Relaxed structures: PtSe2

In PtSe2, one Pt atom in 9 was replaced by Al or Fe. All runs used one cell of 27 atoms, in which the atoms and the lattice relaxed.

PtSe2 (P-3m1), relaxed in r2SCAN+rVV10 (VASP):
{"group": "P-3m1", "cell": {"a": 3.73, "c": 5.329}, "sites": [["Pt", "1a", 0, 0, 0], ["Se", "2d", "1/3", "2/3", 0.7555]]}

Al substituting for Pt in PtSe2 (P-3m1), 1 in 9, relaxed in r2SCAN+rVV10 (VASP):
{"group": "R-3m", "cell": {"a": 11.166, "c": 15.903}, "sites": [["Al", "3a", 0, 0, 0], ["Pt", "6c", 0, 0, 0.3322], ["Pt", "18f", 0, 0.3323, 0], ["Se", "18h", 0.1102, 0.5551, 0.9174], ["Se", "18h", 0.1109, 0.5555, 0.2523], ["Se", "18h", 0.111, 0.2221, 0.9163]]}

Al substituting for Pt in PtSe2 (P-3m1), 1 in 9, relaxed in rev-vdW-DF2 (VASP):
{"group": "R-3m", "cell": {"a": 11.276, "c": 15.355}, "sites": [["Al", "3a", 0, 0, 0], ["Pt", "6c", 0, 0, 0.3324], ["Pt", "18f", 0, 0.3322, 0], ["Se", "18h", 0.1104, 0.5552, 0.9143], ["Se", "18h", 0.1106, 0.2212, 0.9134], ["Se", "18h", 0.1108, 0.5554, 0.2492]]}

Fe substituting for Pt in PtSe2 (P-3m1), 1 in 9, spin-polarized, relaxed in r2SCAN+rVV10 (VASP):
{"group": "R-3m", "cell": {"a": 11.18, "c": 15.494}, "sites": [["Fe", "3a", 0, 0, 0], ["Pt", "6c", 0, 0, 0.3329], ["Pt", "18f", 0, 0.3318, 0], ["Se", "18h", 0.1072, 0.2145, 0.9187], ["Se", "18h", 0.1103, 0.5552, 0.2501], ["Se", "18h", 0.1109, 0.5554, 0.916]]}

Fe substituting for Pt in PtSe2 (P-3m1), 1 in 9, spin-polarized, relaxed in rev-vdW-DF2 (VASP):
{"group": "R-3m", "cell": {"a": 11.265, "c": 14.979}, "sites": [["Fe", "3a", 0, 0, 0], ["Pt", "6c", 0, 0, 0.333], ["Pt", "18f", 0, 0.3311, 0], ["Se", "18h", 0.1052, 0.2104, 0.9161], ["Se", "18h", 0.1098, 0.5549, 0.2471], ["Se", "18h", 0.111, 0.5555, 0.9129]]}
